Relaxed structures: Li4OI2

One point defect at a time was put into a sheet of Li4OI2: Li vacancy (9-fold site); I vacancy. The perfect cell has 28 atoms. Its lattice was held, and the atoms relaxed.

A sheet of Li4OI2, relaxed in PBEsol (Quantum ESPRESSO):
28
Lattice="8.0279 0 0 0 8.0279 0 0 0 17.5911" pbc="T T F"
I 2.007 2.007 6.427
I 6.021 2.007 6.427
I 2.007 6.021 6.427
I 6.021 6.021 6.427
Li 0 0 6.952
Li 4.014 0 6.952
Li 0 4.014 6.952
Li 4.014 4.014 6.952
O 0 0 8.796
Li 2.007 0 8.796
O 4.014 0 8.796
Li 6.021 0 8.796
Li 0 2.007 8.796
Li 4.014 2.007 8.796
O 0 4.014 8.796
Li 2.007 4.014 8.796
O 4.014 4.014 8.796
Li 6.021 4.014 8.796
Li 0 6.021 8.796
Li 4.014 6.021 8.796
Li 0 0 10.639
Li 4.014 0 10.639
Li 0 4.014 10.639
Li 4.014 4.014 10.639
I 2.007 2.007 11.164
I 6.021 2.007 11.164
I 2.007 6.021 11.164
I 6.021 6.021 11.164

A neutral I vacancy in a sheet of Li4OI2, 28-atom cell, spin-polarized, relaxed in PBEsol (Quantum ESPRESSO):
27
Lattice="8.0279 0 0 0 8.0279 0 0 0 17.5911" pbc="T T F"
I 2.007 2.007 6.392
I 6.021 2.007 6.437
I 2.007 6.021 6.437
I 6.021 6.021 6.42
Li 4.023 4.023 6.951
Li 8.018 4.023 6.951
Li 4.023 8.018 6.951
Li 8.018 8.018 6.951
O 0.01 0.01 8.799
Li 2.007 0.017 8.756
O 4.004 0.01 8.799
Li 6.021 0.004 8.827
Li 0.017 2.007 8.756
Li 3.997 2.007 8.756
O 0.01 4.004 8.799
Li 2.007 3.997 8.756
O 4.004 4.004 8.799
Li 6.021 4.01 8.827
Li 0.004 6.021 8.827
Li 4.01 6.021 8.827
Li 0.042 0.042 10.639
Li 3.972 0.042 10.639
Li 0.042 3.972 10.639
Li 3.972 3.972 10.639
I 6.021 6.021 11.13
I 6.021 2.007 11.19
I 2.007 6.021 11.19
